Relaxed structures: Zr3Au

In Zr3Au, every Zr atom was replaced by V or Ta. Each began in the structure of Zr3Au, and the atoms and the lattice relaxed within its symmetry.

Zr3Au (Pm-3n), relaxed in PBEsol (Quantum ESPRESSO):
{"group": "Pm-3n", "cell": {"a": 5.448}, "sites": [["Au", "2a", 0, 0, 0], ["Zr", "6c", 0, 0.5, 0.25]]}

Zr3Au (Pm-3n), relaxed in LDA (VASP):
{"group": "Pm-3n", "cell": {"a": 5.409}, "sites": [["Au", "2a", 0, 0, 0], ["Zr", "6c", 0, 0.5, 0.25]]}

Ta3Au (Pm-3n), held on the lattice of Zr3Au, relaxed in PBEsol (Quantum ESPRESSO):
{"group": "Pm-3n", "cell": {"a": 5.448}, "sites": [["Au", "2a", 0, 0, 0], ["Ta", "6c", 0, 0.5, 0.25]]}

Ta3Au (Pm-3n), held on the lattice of Zr3Au, relaxed in LDA (VASP):
{"group": "Pm-3n", "cell": {"a": 5.409}, "sites": [["Au", "2a", 0, 0, 0], ["Ta", "6c", 0, 0.5, 0.25]]}
